Relaxed structures: HAlSO5

In HAlSO5, every S atom was replaced by Se or Te. Each began in the structure of HAlSO5, and the atoms and the lattice relaxed within its symmetry.

HAlSO5 (C2/c), relaxed in HSE06 (VASP):
{"group": "C2/c", "cell": {"a": 7.087, "b": 7.126, "c": 7.007, "beta": 118.98}, "sites": [["Al", "4a", 0, 0, 0], ["H", "4e", 0, 0.221, 0.75], ["O", "4e", 0, 0.0855, 0.75], ["O", "8f", 0.0095, 0.2525, 0.0847], ["O", "8f", 0.1871, 0.4933, 0.3497], ["S", "4e", 0, 0.3713, 0.25]]}

HAlSO5 (C2/c), relaxed in PBEsol (VASP):
{"group": "C2/c", "cell": {"a": 7.13, "b": 7.044, "c": 7.02, "beta": 119.3}, "sites": [["Al", "4a", 0, 0, 0], ["H", "4e", 0, 0.2258, 0.75], ["O", "4e", 0, 0.0863, 0.75], ["O", "8f", 0.0006, 0.2567, 0.0778], ["O", "8f", 0.188, 0.4961, 0.8449], ["S", "4e", 0, 0.3775, 0.25]]}

HAlSO5 (C2/c), relaxed in r2SCAN (VASP):
{"group": "C2/c", "cell": {"a": 7.101, "b": 7.03, "c": 7.007, "beta": 119.33}, "sites": [["Al", "4a", 0, 0, 0], ["H", "4e", 0, 0.2239, 0.75], ["O", "4e", 0, 0.086, 0.75], ["O", "8f", 0.0014, 0.2564, 0.0792], ["O", "8f", 0.1881, 0.4978, 0.8453], ["S", "4e", 0, 0.377, 0.25]]}

HAlSeO5 (C2/c), relaxed in PBEsol (VASP):
{"group": "C2/c", "cell": {"a": 7.369, "b": 7.308, "c": 7.172, "beta": 119.3}, "sites": [["Al", "4a", 0, 0, 0], ["H", "4e", 0, 0.2106, 0.25], ["O", "4e", 0, 0.076, 0.25], ["O", "8f", 0.0149, 0.2521, 0.9484], ["O", "8f", 0.1993, 0.4774, 0.3436], ["Se", "4e", 0, 0.3805, 0.75]]}

HAlTeO5 (C2/c), relaxed in PBEsol (VASP):
{"group": "C2/c", "cell": {"a": 7.581, "b": 7.646, "c": 7.356, "beta": 119.71}, "sites": [["Al", "4a", 0, 0, 0], ["H", "4e", 0, 0.1932, 0.25], ["O", "4e", 0, 0.0647, 0.25], ["O", "8f", 0.0312, 0.2421, 0.9697], ["O", "8f", 0.2108, 0.4676, 0.3438], ["Te", "4e", 0, 0.3784, 0.75]]}

HAlSeO5 (C2/c), held on the lattice of HAlSO5, relaxed in HSE06 (VASP):
{"group": "C2/c", "cell": {"a": 7.087, "b": 7.126, "c": 7.007, "beta": 118.98}, "sites": [["Al", "4a", 0, 0, 0], ["H", "4e", 0, 0.2136, 0.75], ["O", "4e", 0, 0.078, 0.75], ["O", "8f", 0.0206, 0.2566, 0.4504], ["O", "8f", 0.2006, 0.4696, 0.8417], ["Se", "4e", 0, 0.3857, 0.25]]}

HAlSeO5 (C2/c), held on the lattice of HAlSO5, relaxed in PBEsol (VASP):
{"group": "C2/c", "cell": {"a": 7.13, "b": 7.045, "c": 7.02, "beta": 119.29}, "sites": [["Al", "4a", 0, 0, 0], ["H", "4e", 0, 0.2181, 0.75], ["O", "4e", 0, 0.0785, 0.75], ["O", "8f", 0.0269, 0.2594, 0.4569], ["O", "8f", 0.2015, 0.4599, 0.8404], ["Se", "4e", 0, 0.3901, 0.25]]}

HAlSeO5 (C2/c), held on the lattice of HAlSO5, relaxed in r2SCAN (VASP):
{"group": "C2/c", "cell": {"a": 7.1, "b": 7.031, "c": 7.007, "beta": 119.33}, "sites": [["Al", "4a", 0, 0, 0], ["H", "4e", 0, 0.2155, 0.75], ["O", "4e", 0, 0.0777, 0.75], ["O", "8f", 0.0255, 0.2591, 0.4547], ["O", "8f", 0.2017, 0.4624, 0.8408], ["Se", "4e", 0, 0.3896, 0.25]]}
